CuZrWO6 (P42nm)

The starting structure is that of NiTa2O6 (P4_2/mnm), with Ta replaced by equal parts of Zr and W and Ni replaced by Cu in one ordered arrangement.

Method
GPAW relaxed the cell in PBEsol, with GPAW's PBE PAW data sets, plane waves to 800 eV, Gaussian smearing of 0.02 eV. That geometry also served for LDA+U (VASP; U = 7 eV on Cu d). A copy was also relaxed with the machine-learned potential PET-OMat-S.

Computing times, on virtual CPUs of a shared server
Method | k-points | One run
PBEsol (GPAW) | 4×4×2 | 2.7 min on 8 CPUs
LDA+U (VASP) | 4×4×2 | not given
PET-OMat-S | n/a | under 1 s on 1 CPU
One run is the wall time to compute the 18-atom cell from scratch, at fixed geometry with those k-points, plus any analysis of its bands, orbitals and charges, which differs between methods.

A machine-learned potential finds that this structure, once disturbed, distorts and gains at least 9 meV per atom. Spin-orbit coupling is left out of the properties listed below, though the crystal holds W. Bulk CuZrWO6 was computed with parallel spins. At its relaxed geometry under PBEsol, one antiparallel start ends about 30 meV per magnetic atom higher, and no other order was tried.

Structure
Tetragonal, P42nm (No. 102), with a = 4.769 Å, c = 9.108 Å
O 4c (0.310, 0.310, 0.012), 4c (0.212, 0.788, 0.167), 4c (0.309, 0.309, 0.324)
Cu 2a (0, 0, 0.001)
Zr 2a (0, 0, 0.328)
W 2a (0, 0, 0.665)

Properties
Property | Method and value
Band gap (eV) | PBEsol gives 0.02, LDA+U gives 1.60
Formation energy (eV/atom) | PBEsol gives −2.182
Spin moment per atom (μB) | PBEsol gives 0.11, LDA+U gives 0.11
Volume per atom (Å³) | PBEsol gives 11.51, PET-OMat-S gives 12.09
Harmonic-mean electron mass (m_e) | LDA+U gives 2.430
Harmonic-mean hole mass (m_e) | LDA+U gives 2.08

The PBEsol gap is so narrow that the bands may be crossed or inverted.

Stability
At 0 K, PET-OMat-S finds it unstable, with imaginary vibration at the zone centre (down to 162i cm⁻¹).